Relaxed structures: Y3MnAl3Si2

In Y3MnAl3Si2, a fraction x of the Si atoms was replaced by Ge. Every composition used one cell of 9 atoms with 2 of these sites, and the atoms and the lattice relaxed.

Y3MnAl3Si2 (P-62m), spin-polarized, not the ground state, relaxed in LDA:
{"group": "P-62m", "cell": {"a": 6.761, "c": 4.134}, "sites": [["Al", "3g", 0, 0.7665, 0.5], ["Mn", "1a", 0, 0, 0], ["Si", "2d", "1/3", "2/3", 0.5], ["Y", "3f", 0, 0.4121, 0]]}

Y3MnAl3SiGe (P-6), spin-polarized, relaxed in LDA:
{"group": "P-6", "cell": {"a": 6.789, "c": 4.134}, "sites": [["Al", "3k", 0.437, 0.3368, 0.5], ["Ge", "1b", 0, 0, 0.5], ["Mn", "1e", "2/3", "1/3", 0], ["Si", "1d", "1/3", "2/3", 0.5], ["Y", "3j", 0.0782, 0.3345, 0]]}

Y3MnAl3SiGe (P-6), spin-polarized, relaxed in r2SCAN (doubtful):
{"group": "P-6", "cell": {"a": 6.916, "c": 4.242}, "sites": [["Al", "3k", 0.4347, 0.3377, 0.5], ["Ge", "1b", 0, 0, 0.5], ["Mn", "1e", "2/3", "1/3", 0], ["Si", "1d", "1/3", "2/3", 0.5], ["Y", "3j", 0.0837, 0.3348, 0]]}

Y3MnAl3Ge2 (P-62m), spin-polarized, relaxed in LDA:
{"group": "P-62m", "cell": {"a": 6.817, "c": 4.134}, "sites": [["Al", "3g", 0, 0.7707, 0.5], ["Ge", "2d", "1/3", "2/3", 0.5], ["Mn", "1a", 0, 0, 0], ["Y", "3f", 0, 0.4096, 0]]}
